Relaxed structures: MgLaSc2Pt2

In MgLaSc2Pt2, a fraction x of the La atoms was replaced by Gd. Every composition used one cell of 12 atoms with 2 of these sites, and the atoms and the lattice relaxed.

MgLaSc2Pt2 (C2/m), relaxed in PBEsol:
{"group": "C2/m", "cell": {"a": 8.133, "b": 4.712, "c": 6.645, "beta": 90.01}, "sites": [["La", "2a", 0, 0, 0], ["Mg", "2c", 0, 0, 0.5], ["Pt", "4i", 0.1674, 0.5, 0.7332], ["Sc", "4i", 0.1663, 0.5, 0.3328]]}

MgLaSc2Pt2 (C2/m), relaxed in r2SCAN:
{"group": "C2/m", "cell": {"a": 8.201, "b": 4.756, "c": 6.771, "beta": 90.08}, "sites": [["La", "2a", 0, 0, 0], ["Mg", "2c", 0, 0, 0.5], ["Pt", "4i", 0.1676, 0.5, 0.7294], ["Sc", "4i", 0.1661, 0.5, 0.3366]]}

MgLaSc2Pt2 (C2/m), relaxed in HSE06:
{"group": "C2/m", "cell": {"a": 8.24, "b": 4.768, "c": 6.742, "beta": 90.07}, "sites": [["La", "2a", 0, 0, 0], ["Mg", "2c", 0, 0, 0.5], ["Pt", "4i", 0.1673, 0.5, 0.7297], ["Sc", "4i", 0.1663, 0.5, 0.3373]]}

Mg2LaGdSc4Pt4 (C2/m), spin-polarized, relaxed in r2SCAN:
{"group": "C2/m", "cell": {"a": 15.528, "b": 4.739, "c": 8.178, "beta": 121.71}, "sites": [["Gd", "2a", 0, 0, 0], ["La", "2d", 0, 0.5, 0.5], ["Mg", "4i", 0.2476, 0, 0.2439], ["Pt", "4i", 0.1296, 0.5, 0.2958], ["Pt", "4i", 0.134, 0, 0.8025], ["Sc", "4i", 0.1623, 0.5, 0.9978], ["Sc", "4i", 0.1675, 0, 0.4995]]}

Mg2LaGdSc4Pt4 (C2/m), spin-polarized, relaxed in HSE06:
{"group": "C2/m", "cell": {"a": 15.522, "b": 4.754, "c": 8.214, "beta": 121.86}, "sites": [["Gd", "2a", 0, 0, 0], ["La", "2d", 0, 0.5, 0.5], ["Mg", "4i", 0.248, 0, 0.2443], ["Pt", "4i", 0.1297, 0.5, 0.296], ["Pt", "4i", 0.1342, 0, 0.8024], ["Sc", "4i", 0.163, 0.5, 0.9986], ["Sc", "4i", 0.1681, 0, 0.4999]]}

MgGdSc2Pt2 (C2/m), spin-polarized, relaxed in PBEsol:
{"group": "C2/m", "cell": {"a": 8.101, "b": 4.686, "c": 6.326, "beta": 90.01}, "sites": [["Gd", "2a", 0, 0, 0], ["Mg", "2c", 0, 0, 0.5], ["Pt", "4i", 0.1671, 0.5, 0.7481], ["Sc", "4i", 0.1665, 0.5, 0.3194]]}

MgGdSc2Pt2 (C2/m), spin-polarized, relaxed in r2SCAN:
{"group": "C2/m", "cell": {"a": 8.165, "b": 4.721, "c": 6.436, "beta": 90.04}, "sites": [["Gd", "2a", 0, 0, 0], ["Mg", "2c", 0, 0, 0.5], ["Pt", "4i", 0.1671, 0.5, 0.7447], ["Sc", "4i", 0.1665, 0.5, 0.3232]]}
